Computed properties of Pb3Zn2S5 (R-3m)

Pb3Zn2S5 was modelled from Pb3Cd2S5 (R-3m; itself made from PbS by substitution) by replacing Cd by Zn.

How was it computed?
We optimised the atoms and lattice with plane-wave r2SCAN in our DFT code, keeping the symmetry. We then ran the hybrid HSE06 (our DFT code) on the result.

Computing times, on virtual CPUs of a shared AMD EPYC server
Method | k-points | One run
r2SCAN (our DFT code) | 9×9×9 | 2.3 min on 1 CPU
r2SCAN (VASP) | 9×9×9 | not given
rMS-RPBEl (VASP) | 9×9×9 | not given
rSCAN (VASP) | 9×9×9 | not given
Hartree-Fock+SOC (our DFT code) | 5×5×5 | 7.4 min on 12 CPUs
HSE06 (our DFT code) | 9×9×9 | 54 s on 16 CPUs
One run is the wall time to compute the 10-atom cell from scratch, at fixed geometry with those k-points, plus any analysis of its bands, orbitals and charges, which differs between methods.

A machine-learned potential finds that this structure, once disturbed, distorts and gains at least 76 meV per atom. Spin-orbit coupling is left out of the properties listed below, though the crystal holds Pb. The formation energy's elemental references include the S8 molecule.

Where are the atoms?
The crystal is trigonal (R-3m). Its primitive cell in JSON:
{"lattice_angstrom": [[1.9648, 3.4031, 0.0], [-1.9648, 3.4031, 0.0], [0.0, -2.2687, 16.5132]], "species": ["S", "S", "S", "S", "S", "Zn", "Zn", "Pb", "Pb", "Pb"], "fractional": [[0.2953, 0.2953, 0.8858], [0.9087, 0.9087, 0.7262], [0.5, 0.5, 0.5], [0.0913, 0.0913, 0.2738], [0.7047, 0.7047, 0.1142], [0.602, 0.602, 0.8059], [0.398, 0.398, 0.1941], [0.0, 0.0, 0.0], [0.2039, 0.2039, 0.6117], [0.7961, 0.7961, 0.3883]]}

What is known of its stability?
At 0 K, PBEsol in our DFT code finds no imaginary vibration at the zone centre.

What does the calculation predict?
Property | Method and value
Band gap (eV) | r2SCAN gives 0.46, HSE06 gives 0.67
Formation energy (eV/atom) | r2SCAN gives −0.618
Volume per atom (Å³) | r2SCAN gives 22.08
Harmonic-mean electron mass (m_e) | r2SCAN gives 0.252, HSE06 gives 0.272

In r2SCAN the gap is indirect; the valence edge is mainly S p and Pb s; the conduction edge is mainly Pb p and Zn s. Hartree-Fock typically makes a semiconductor's gap 5.9 eV too wide. Hartree-Fock+SOC in our DFT code disagrees on the band gap, giving 4.71 eV. Local-orbital PBEsol in the program CP2K disagrees on the band gap, giving 0.00 eV.